Relaxed structures: RhCo3Ag2

In RhCo3Ag2, a fraction x of the Co atoms was replaced by Ni. Every composition used one cell of 12 atoms with 6 of these sites, and the atoms and the lattice relaxed.

RhCo3Ag2 (P1), spin-polarized, relaxed in PBEsol:
12
Lattice="-4.9376 1.3335 -0.0239 -0.0018 5.3272 -0.0016 1.6361 2.6649 -6.0043" pbc="T T T"
Ag -1.591 3.999 -5.302
Ag -1.592 6.662 -5.303
Ag 1.009 3.996 -4.792
Ag 1.008 6.66 -4.793
Co -0.552 2.665 -3.034
Co -0.553 5.328 -3.035
Rh -2.755 3.997 -2.673
Rh -2.755 6.66 -2.673
Co -4.471 2.666 -1.341
Co -4.471 5.329 -1.342
Co -1.548 2.664 -0.946
Co -1.549 5.328 -0.947

RhCo3Ag2 (P1), spin-polarized, relaxed in r2SCAN (doubtful: this method may have relaxed the cell to another structure than the given one):
12
Lattice="-5.0615 1.3881 -0.0389 0.0041 5.5674 -0.001 1.6615 2.7863 -5.8299" pbc="T T T"
Ag -1.661 4.179 -5.248
Ag -1.659 6.963 -5.248
Ag 1.057 4.182 -4.56
Ag 1.059 6.966 -4.561
Co -0.662 2.79 -3.012
Co -0.66 5.574 -3.012
Rh -2.788 4.171 -2.49
Rh -2.786 6.955 -2.491
Co -4.659 2.773 -1.443
Co -4.657 5.557 -1.444
Co -1.481 2.778 -0.855
Co -1.479 5.562 -0.856

RhCo2NiAg2 (P1), spin-polarized, relaxed in r2SCAN:
12
Lattice="-4.9706 1.3653 0.0195 0.0005 5.463 0.001 1.7009 2.7306 -6.0377" pbc="T T T"
Ag -1.575 4.095 -5.346
Ag -1.569 6.826 -5.336
Ag 1.064 4.094 -4.77
Ag 1.075 6.823 -4.771
Ni -0.556 5.474 -3.124
Co -0.573 2.723 -3.044
Rh -2.72 4.105 -2.603
Rh -2.741 6.817 -2.581
Co -4.492 2.744 -1.381
Co -4.506 5.454 -1.373
Ni -1.543 2.737 -0.868
Co -1.481 5.461 -0.904

RhCoNi2Ag2 (P1), spin-polarized, relaxed in PBEsol:
12
Lattice="-4.9403 1.3322 -0.006 -0.0008 5.3259 -0.0011 1.6591 2.664 -5.9864" pbc="T T T"
Ag -1.57 3.997 -5.261
Ag -1.571 6.66 -5.261
Ag 1.037 3.994 -4.785
Ag 1.036 6.657 -4.786
Ni -0.532 2.664 -3.057
Ni -0.532 5.327 -3.058
Rh -2.759 3.994 -2.637
Rh -2.759 6.657 -2.637
Co -4.45 2.665 -1.332
Co -4.45 5.328 -1.332
Ni -1.57 2.663 -0.908
Ni -1.571 5.326 -0.908

RhCoNi2Ag2 (P1), spin-polarized, relaxed in r2SCAN (doubtful: it relaxed to a cell whose proportions differ from the given one's by over 8%):
12
Lattice="-5.2192 1.3922 -0.1097 0.0023 5.5776 -0.0027 1.629 2.7927 -5.581" pbc="T T T"
Ag -1.825 4.185 -5.115
Ag -1.824 6.973 -5.117
Ag 1.052 4.187 -4.289
Ag 1.053 6.976 -4.291
Ni -0.807 2.791 -3.019
Ni -0.806 5.58 -3.02
Rh -2.861 4.184 -2.326
Rh -2.86 6.973 -2.327
Co 0.38 1.395 -1.47
Co 0.381 4.184 -1.471
Ni -1.487 2.788 -0.748
Ni -1.486 5.576 -0.749

RhNi3Ag2 (P1), spin-polarized, relaxed in PBEsol (doubtful: the cells may differ in a second way, such as a distortion that only some of them made, so their differences needn't come from the stated change):
12
Lattice="-5.3628 1.3394 -0.1732 -0.0001 5.3573 0.0002 1.5972 2.6784 -5.4149" pbc="T T T"
Ag -1.972 4.018 -5.024
Ag -1.972 6.697 -5.024
Ag 1.029 4.018 -4.139
Ag 1.029 6.697 -4.139
Ni -0.9 2.678 -2.981
Ni -0.9 5.357 -2.981
Rh -2.938 4.018 -2.301
Rh -2.938 6.696 -2.301
Ni 0.398 1.339 -1.419
Ni 0.398 4.018 -1.419
Ni -1.551 2.679 -0.727
Ni -1.551 5.358 -0.727

RhNi3Ag2 (P1), spin-polarized, relaxed in r2SCAN (doubtful):
12
Lattice="-5.426 1.346 -0.1713 0.0019 5.3915 0.0016 1.6205 2.6946 -5.4684" pbc="T T T"
Ag -1.984 4.041 -5.062
Ag -1.983 6.737 -5.061
Ag 1.042 4.043 -4.187
Ag 1.043 6.739 -4.186
Ni -0.899 2.694 -2.987
Ni -0.898 5.39 -2.986
Rh -2.972 4.042 -2.314
Rh -2.971 6.738 -2.313
Ni 0.392 1.347 -1.444
Ni 0.393 4.043 -1.443
Ni -1.567 2.695 -0.752
Ni -1.566 5.391 -0.752
